Relaxed structures: ZrTaWSi6

A uniaxial stress strained ZrTaWSi6 along [010]. Positive strain is tensile. Indices refer to the conventional cell of the ordered crystal (P2). The atoms and the rest of the lattice relaxed, so that the only stress is the imposed one.

ZrTaWSi6 (P2), relaxed in PBEsol (VASP):
{"group": "P2", "cell": {"a": 4.764, "b": 6.583, "c": 4.784, "beta": 119.37}, "sites": [["Si", "2e", 0.157, 0.5035, 0.8449], ["Si", "2e", 0.1584, 0.8362, 0.3233], ["Si", "2e", 0.3197, 0.1605, 0.1554], ["Ta", "1b", 0, 0.1687, 0.5], ["W", "1c", 0.5, 0.8326, 0], ["Zr", "1d", 0.5, 0.4983, 0.5]]}

ZrTaWSi6 (P2), -1.5% uniaxial strain along [010], relaxed in PBEsol (VASP):
{"group": "P2", "cell": {"a": 4.774, "b": 6.484, "c": 4.8, "beta": 119.32}, "sites": [["Si", "2e", 0.1571, 0.503, 0.8457], ["Si", "2e", 0.1573, 0.8362, 0.3221], ["Si", "2e", 0.3188, 0.1609, 0.1543], ["Ta", "1b", 0, 0.1688, 0.5], ["W", "1c", 0.5, 0.8325, 0], ["Zr", "1d", 0.5, 0.4985, 0.5]]}

ZrTaWSi6 (P2), -0.75% uniaxial strain along [010], relaxed in PBEsol (VASP):
{"group": "P2", "cell": {"a": 4.769, "b": 6.534, "c": 4.792, "beta": 119.34}, "sites": [["Si", "2e", 0.157, 0.5032, 0.8453], ["Si", "2e", 0.1578, 0.8362, 0.3227], ["Si", "2e", 0.3192, 0.1607, 0.1549], ["Ta", "1b", 0, 0.1687, 0.5], ["W", "1c", 0.5, 0.8325, 0], ["Zr", "1d", 0.5, 0.4984, 0.5]]}

ZrTaWSi6 (P2), +0.75% uniaxial strain along [010], relaxed in PBEsol (VASP):
{"group": "P2", "cell": {"a": 4.76, "b": 6.632, "c": 4.777, "beta": 119.4}, "sites": [["Si", "2e", 0.157, 0.5037, 0.8444], ["Si", "2e", 0.1589, 0.8362, 0.3239], ["Si", "2e", 0.3201, 0.1603, 0.1559], ["Ta", "1b", 0, 0.1686, 0.5], ["W", "1c", 0.5, 0.8327, 0], ["Zr", "1d", 0.5, 0.4981, 0.5]]}

ZrTaWSi6 (P2), +1.5% uniaxial strain along [010], relaxed in PBEsol (VASP):
{"group": "P2", "cell": {"a": 4.755, "b": 6.682, "c": 4.769, "beta": 119.42}, "sites": [["Si", "2e", 0.1571, 0.504, 0.844], ["Si", "2e", 0.1595, 0.8363, 0.3246], ["Si", "2e", 0.3205, 0.1601, 0.1564], ["Ta", "1b", 0, 0.1686, 0.5], ["W", "1c", 0.5, 0.8328, 0], ["Zr", "1d", 0.5, 0.498, 0.5]]}

ZrTaWSi6 (P2), +1.5% uniaxial strain along [010], other dimensions held, relaxed in PBEsol (VASP):
{"group": "P2", "cell": {"a": 4.764, "b": 6.682, "c": 4.784, "beta": 119.37}, "sites": [["Si", "2e", 0.1571, 0.5039, 0.8443], ["Si", "2e", 0.1592, 0.8363, 0.3243], ["Si", "2e", 0.3204, 0.16, 0.1562], ["Ta", "1b", 0, 0.1687, 0.5], ["W", "1c", 0.5, 0.8328, 0], ["Zr", "1d", 0.5, 0.498, 0.5]]}
